Relaxed structures: AgZn2BO4

In AgZn2BO4, a fraction x of the B atoms was replaced by Ga. Every composition used one cell of 24 atoms with 3 of these sites, and the atoms and the lattice relaxed.

AgZn2BO4 (I222), relaxed in r2SCAN (VASP):
{"group": "I222", "cell": {"a": 4.761, "b": 4.762, "c": 7.362}, "sites": [["Ag", "2a", 0, 0, 0], ["B", "2c", 0, 0, 0.5], ["O", "8k", 0.1785, 0.1784, 0.6192], ["Zn", "4j", 0, 0.5, 0.2502]]}

AgZn2BO4 (started in I222), relaxed in PBEsol (VASP):
{"group": "I-42m", "cell": {"a": 4.725, "c": 7.431}, "sites": [["Ag", "2a", 0, 0, 0], ["B", "2b", 0, 0, 0.5], ["O", "8i", 0.1798, 0.1798, 0.382], ["Zn", "4d", 0, 0.5, 0.25]]}

Ag3Zn6GaB2O12 (I222), relaxed in PBEsol (VASP) (doubtful: the result may have an error that comes from the set-up or the analysis):
{"group": "I222", "cell": {"a": 4.756, "b": 7.887, "c": 14.157}, "sites": [["Ag", "2a", 0, 0, 0], ["Ag", "4i", 0, 0, 0.3337], ["B", "4j", 0, 0.5, 0.3275], ["Ga", "2d", 0, 0.5, 0], ["O", "8k", 0.1715, 0.3849, 0.2673], ["O", "8k", 0.1867, 0.3934, 0.6118], ["O", "8k", 0.212, 0.349, 0.9305], ["Zn", "4h", 0, 0.2826, 0.5], ["Zn", "8k", 0.0043, 0.2325, 0.8275]]}

AgZn2GaO4 (I222), relaxed in r2SCAN (VASP):
{"group": "I222", "cell": {"a": 4.846, "b": 4.848, "c": 8.621}, "sites": [["Ag", "2a", 0, 0, 0], ["Ga", "2c", 0, 0, 0.5], ["O", "8k", 0.2096, 0.2095, 0.3638], ["Zn", "4j", 0, 0.5, 0.2501]]}

AgZn2GaO4 (I222), relaxed in PBEsol (VASP):
{"group": "I222", "cell": {"a": 4.807, "b": 4.81, "c": 8.69}, "sites": [["Ag", "2a", 0, 0, 0], ["Ga", "2c", 0, 0, 0.5], ["O", "8k", 0.2114, 0.2113, 0.6351], ["Zn", "4j", 0, 0.5, 0.25]]}
